CrMoCo8 (P4/m)

This crystal was modelled from MoNi4 (I4/m) by replacing 50% of the Mo by Cr in an ordered pattern, then replacing Ni by Co.

r2SCAN: meta-GGA DFT, gave the structure
PET-OMat-S: machine-learned potential, relaxed for itself

Computing times, on virtual CPUs of a shared AMD EPYC server
Method | k-points | One run
r2SCAN | 8×5×5 | 2.1 min on 1 CPU
r2SCAN+rVV10 | 8×5×5 | 61 s on 1 CPU
PET-OMat-S | n/a | under 1 s on 1 CPU
PBEsol+DMFT (w2dynamics) | 10×6×6 | not given
One run is the wall time to compute the 10-atom cell from scratch, at fixed geometry with those k-points, plus any analysis of its bands, orbitals and charges, which differs between methods. DMFT's k-points and times are for primitive cells, which can have fewer atoms, and one run covers its bands and all the iterations of its loop.

r2SCAN tends to overstate a metal's moments. The spins were started parallel, and another order may lie lower.

Property | Method and value
Formation energy (eV/atom) | PET-OMat-S gives 0.061
Volume per atom (Å³) | PET-OMat-S gives 11.17
Bulk modulus (GPa) | PET-OMat-S gives 161

Dynamical mean-field theory (PBEsol+DMFT in w2dynamics; U = 7.3 eV and J = 0.88 eV on Co d; U = 4.5 eV and J = 0.7 eV on Cr d; U = 3.2 eV and J = 0.53 eV on Mo d) describes the paramagnet at 600 K. Such results depend on U and J. The paramagnet is a Fermi liquid. It has a mass enhancement of 1.9 and no large unscreened d moment.

At 0 K, r2SCAN finds no imaginary vibration at the zone centre. In r2SCAN it is unstable against its elements.

The crystal is tetragonal (P4/m). Its primitive cell in POSCAR format:
CrMoCo8
1.0
0 0 3.4934
-5.7319 0 0
0 -5.7319 0
Co Cr Mo
8 1 1
Direct
0 0.6049 0.8081
0.5 0.0955 0.3013
0.5 0.9045 0.6987
0 0.3951 0.1919
0 0.8081 0.3951
0.5 0.3013 0.9045
0.5 0.6987 0.0955
0 0.1919 0.6049
0 0 0
0.5 0.5 0.5